Trigonal HfTa4NbC6 from first principles

This crystal was built from ZrTa4NbC6 (P3m1; itself made from TaC by substitution) by replacing Zr by Hf.

We optimised the atoms and lattice with plane-wave r2SCAN in VASP, keeping the symmetry. For comparison we relaxed it with PBEsol (Quantum ESPRESSO) and the machine-learned potential PET-OMAD-S.

Computing times, on virtual CPUs of a shared server
Method | k-points | One run
r2SCAN (VASP) | 11×11×2 | not given
r2SCAN (GPAW) | 11×11×2 | 3.5 min on 8 CPUs
PBEsol (Quantum ESPRESSO) | 11×11×2 | not given
SCAN (VASP) | 11×11×2 | not given
PET-OMAD-S | n/a | under 1 s on 1 CPU
One run is the wall time to compute the 12-atom cell from scratch, at fixed geometry with those k-points, plus any analysis of its bands, orbitals and charges, which differs between methods.

The density of states is a broadened average over interpolated bands, and can be 20% or more from the value at the Fermi level itself. The formation energy's elemental references include diamond-cubic C.

Property | r2SCAN | PBEsol | PET-OMAD-S
Formation energy (eV/atom) | −0.808 | −0.742 | −0.753
Volume per atom (Å³) | 11.35 | 11.14 | 11.14
Bulk modulus (GPa) | n/a | n/a | 287
Density of states within 0.4 eV of E_F (states/eV per atom) | 0.29 | 0.30 | n/a

It has no band gap in r2SCAN.

At 0 K, PET-OMAD-S finds no imaginary vibration in a supercell of 48 atoms.

The crystal is trigonal (P3m1). Its primitive cell in extended XYZ format, in Å:
12
Lattice="3.1782 0 0 -1.5891 2.7524 0 0 0 15.575" pbc="T T T"
C 1.589 0.917 1.342
C 0 0 3.905
C 0 1.835 6.474
C 1.589 0.917 9.023
C 0 0 11.627
C 0 1.835 14.354
Hf 1.589 0.917 12.976
Nb 0 1.835 10.334
Ta 0 0 0.053
Ta 0 1.835 2.614
Ta 1.589 0.917 5.188
Ta 0 0 7.774